Orthorhombic FePtMn2Ni4 from first principles

FePtMn2Ni4 was derived from FePtNi6 (P-6m2) by replacing 33.3% of the Ni by Mn in an ordered pattern.

How was it computed?
The geometry is from PBEsol (VASP, 500 eV cutoff) under symmetry constraints. Single-point runs followed with r2SCAN (VASP). Values from the machine-learned potential PET-OMat-S follow a separate relaxation.

Computing times, on virtual CPUs of a shared AMD EPYC server
Method | k-points | One run
PBEsol (VASP) | 9×9×9 | not given
r2SCAN (VASP) | 9×9×9 | not given
MVS (VASP) | 9×9×9 | not given
PET-OMat-S | n/a | under 1 s on 1 CPU
PBEsol+DMFT (w2dynamics) | 8×8×8 | 20 min on 16 CPUs
One run is the wall time to compute the 8-atom cell from scratch, at fixed geometry with those k-points, plus any analysis of its bands, orbitals and charges, which differs between methods. DMFT's k-points and times are for primitive cells, which can have fewer atoms, and one run covers its bands and all the iterations of its loop.

The formation energy's elemental references include antiferromagnetic fcc Mn. The density of states is a broadened average over interpolated bands, and can be 20% or more from the value at the Fermi level itself. The spins were started parallel, and another order may lie lower.

Where are the atoms?
The crystal is orthorhombic (Amm2). Its primitive cell in JSON:
{"lattice_angstrom": [[5.0758, 0.0462, 0.0], [-2.4979, 4.4189, 0.0], [0.0, 0.0, 4.1682]], "species": ["Fe", "Mn", "Mn", "Ni", "Ni", "Ni", "Ni", "Pt"], "fractional": [[0.0097, 0.9903, 0.0], [0.5088, 0.4912, 0.0], [0.819, 0.181, 0.5], [0.0015, 0.4937, 0.0], [0.5063, 0.9985, 0.0], [0.3217, 0.1639, 0.5], [0.8361, 0.6783, 0.5], [0.3304, 0.6696, 0.5]]}

What is known of its stability?
At 0 K, PET-OMat-S finds no imaginary vibration in a supercell of 64 atoms.

What does the calculation predict?
Property | PBEsol | PET-OMat-S | r2SCAN
Formation energy (eV/atom) | −0.046 | −0.117 | n/a
Spin moment per atom (μB) | 1.51 | n/a | 1.67
Volume per atom (Å³) | 11.75 | 12.14 | n/a
Bulk modulus (GPa) | n/a | 145 | n/a
Density of states within 0.4 eV of E_F (states/eV per atom) | 1.16 | n/a | 0.58

It has no band gap in PBEsol, and the states at the Fermi level are mainly Ni d and Mn d. Dynamical mean-field theory (PBEsol+DMFT in w2dynamics; U = 6.6 eV and J = 0.82 eV on Fe d; U = 6 eV and J = 0.76 eV on Mn d; U = 8.5 eV and J = 0.93 eV on Ni d) describes the paramagnet at 600 K. Such results depend on U and J. The paramagnet is a bad metal, in which d electrons of Fe and Mn scatter too strongly to form quasiparticles, so it has no mass enhancement. It has unscreened d moments of up to 3.4 μB.